Relaxed structures: Ca8Bi5S

One point defect at a time was put into Ca8Bi5S: Ca vacancy (9-fold site); Bi vacancy (site 1 of 2). The perfect cell has 28 atoms. Its lattice was held, and the atoms relaxed.

Ca8Bi5S (I-4), relaxed in r2SCAN (VASP):
{"group": "I-4", "cell": {"a": 9.446, "c": 9.697}, "sites": [["Bi", "2a", 0, 0, 0], ["Bi", "8g", 0.1269, 0.2515, 0.3809], ["Ca", "8g", 0.0635, 0.1972, 0.7048], ["Ca", "8g", 0.0792, 0.3233, 0.0603], ["S", "2d", 0, 0.5, 0.75]]}

Ca8Bi5S (I-4), relaxed in PBEsol (Quantum ESPRESSO):
{"group": "I-4", "cell": {"a": 9.324, "c": 9.573}, "sites": [["Bi", "2a", 0, 0, 0], ["Bi", "8g", 0.1248, 0.2505, 0.3793], ["Ca", "8g", 0.0651, 0.1972, 0.7048], ["Ca", "8g", 0.0784, 0.3244, 0.0572], ["S", "2d", 0, 0.5, 0.75]]}

A neutral Ca vacancy (9-fold site) in Ca8Bi5S (I-4), 28-atom cell, relaxed in r2SCAN (VASP):
27
Lattice="0 9.446 0 9.446 0 0 0 0 -9.6971" pbc="T T T"
Ca 0.455 6.321 -9.082
Ca 8.765 2.886 -8.922
Bi 2.391 3.695 -8.573
Bi 6.818 5.829 -8.464
S 4.658 0.005 -7.751
Ca 5.3 2.855 -7.67
Ca 4.074 6.741 -7.027
Ca 1.902 0.64 -6.878
Ca 7.512 8.716 -6.853
Bi 0.862 7.202 -6.038
Bi 8.294 2.152 -5.865
Ca 1.546 4.173 -5.616
Ca 7.584 5.215 -5.526
Bi 4.546 4.411 -4.557
Ca 5.711 1.308 -4.04
Bi 2.699 1.786 -3.876
Bi 6.388 7.658 -3.869
Ca 0.647 7.566 -2.975
Ca 9.137 2.183 -2.731
S 0.036 4.94 -2.114
Bi 3.851 7.471 -1.96
Ca 2.85 4.409 -1.895
Ca 6.589 5.18 -1.852
Bi 6.227 2.233 -1.081
Ca 3.291 0.914 -0.632
Ca 6.44 8.611 -0.516
Bi 0.244 9.357 -0.258

A neutral Ca vacancy (9-fold site) in Ca8Bi5S (I-4), 28-atom cell, relaxed in PBEsol (Quantum ESPRESSO):
27
Lattice="0 9.3242 0 9.3242 0 0 0 0 -9.5732" pbc="T T T"
Ca 0.477 6.235 -9.028
Ca 8.657 2.87 -8.784
Bi 2.369 3.657 -8.416
Bi 6.746 5.723 -8.379
S 4.611 9.323 -7.662
Ca 5.245 2.802 -7.538
Ca 4.002 6.629 -7.041
Ca 1.894 0.64 -6.76
Ca 7.405 8.609 -6.801
Bi 0.845 7.108 -6.008
Bi 8.204 2.109 -5.773
Ca 1.532 4.137 -5.455
Ca 7.52 5.152 -5.455
Bi 4.523 4.428 -4.479
Ca 5.631 1.294 -3.989
Bi 2.649 1.712 -3.782
Bi 6.281 7.549 -3.843
Ca 0.608 7.517 -2.978
Ca 9.015 2.151 -2.68
S 0.055 4.881 -2.155
Ca 6.545 5.103 -1.857
Bi 3.731 7.381 -1.906
Ca 2.826 4.33 -1.847
Bi 6.138 2.2 -1.052
Ca 3.235 0.911 -0.586
Ca 6.331 8.476 -0.516
Bi 0.212 9.25 -0.234

A neutral Bi vacancy (site 1 of 2) in Ca8Bi5S (I-4), 28-atom cell, relaxed in r2SCAN (VASP):
{"group": "P-4", "cell": {"a": 9.446, "c": 9.697}, "sites": [["Bi", "1d", 0.5, 0.5, 0.5], ["Bi", "4h", 0.1273, 0.2448, 0.3688], ["Bi", "4h", 0.2439, 0.6387, 0.1145], ["Ca", "4h", 0.0708, 0.2005, 0.6857], ["Ca", "4h", 0.0819, 0.3235, 0.0624], ["Ca", "4h", 0.175, 0.5717, 0.4399], ["Ca", "4h", 0.3018, 0.5627, 0.792], ["S", "2g", 0, 0.5, 0.7133]]}

A neutral Bi vacancy (site 1 of 2) in Ca8Bi5S (I-4), 28-atom cell, relaxed in PBEsol (Quantum ESPRESSO):
{"group": "P-4", "cell": {"a": 9.324, "c": 9.573}, "sites": [["Bi", "1d", 0.5, 0.5, 0.5], ["Bi", "4h", 0.1253, 0.2446, 0.3678], ["Bi", "4h", 0.2454, 0.635, 0.1163], ["Ca", "4h", 0.0718, 0.2011, 0.6864], ["Ca", "4h", 0.0806, 0.3237, 0.0584], ["Ca", "4h", 0.1743, 0.5717, 0.4419], ["Ca", "4h", 0.3027, 0.5646, 0.7925], ["S", "2g", 0, 0.5, 0.7166]]}
